Trigonal CrWAs2 from first principles

The starting structure is that of CrAs (P6_3/mmc), with half of the Cr replaced by W in one ordered arrangement.

Method
Structure relaxed by PBEsol in a DFT program. Relaxed separately: the machine-learned potential PET-OMat-S and r2SCAN.

Computing times, on virtual CPUs of a shared Intel Xeon (Granite Rapids) server
Method | k-points | One run
PBEsol | 12×12×5 | 28 s on 1 CPU
r2SCAN | 12×12×5 | 15 s on 1 CPU
PET-OMat-S | n/a | under 1 s on 1 CPU
One run is the wall time to compute the 4-atom cell from scratch, at fixed geometry with those k-points, plus any analysis of its bands, orbitals and charges, which differs between methods.

A machine-learned potential finds that this structure, once disturbed, distorts and gains at least 110 meV per atom. The density of states is a broadened average over interpolated bands, and can be 20% or more from the value at the Fermi level itself. The properties listed below are for a state with no moment on Cr. The Fermi velocity is from interpolated bands, which at times puts it 10 to 20% too low.

Structure
The crystal is trigonal (P-3m1). Its primitive cell in extended XYZ format, in Å:
4
Lattice="3.2553 0 0 -1.6277 2.8192 0 0 0 6.4565" pbc="T T T"
Cr 0 0 0
As 0 1.879 1.514
As 1.628 0.94 4.942
W 0 0 3.228

Properties
Property | PBEsol | PET-OMat-S | r2SCAN
Formation energy (eV/atom) | −0.021 | 0.038 | 0.080
Volume per atom (Å³) | 14.81 | 16.02 | 15.13
Bulk modulus (GPa) | 197 | 97 | n/a
Density of states at E_F (states/eV per atom) | 0.67 | n/a | 0.59
Shear modulus (GPa) | 116 | 81 | n/a
Debye temperature from elasticity (K) | 442 | 369 | n/a
Highest phonon at Γ (cm⁻¹) | 290 | 272 | n/a
Mean Fermi velocity (10⁵ m/s) | 3.5 | n/a | 3.8

It has no band gap in PBEsol, and the states at the Fermi level are mainly Cr d and W d.

Stability
At 0 K, PBEsol finds no imaginary vibration at the zone centre, though PET-OMat-S finds it unstable, with imaginary vibration in a supercell of 16 atoms (down to 77i cm⁻¹).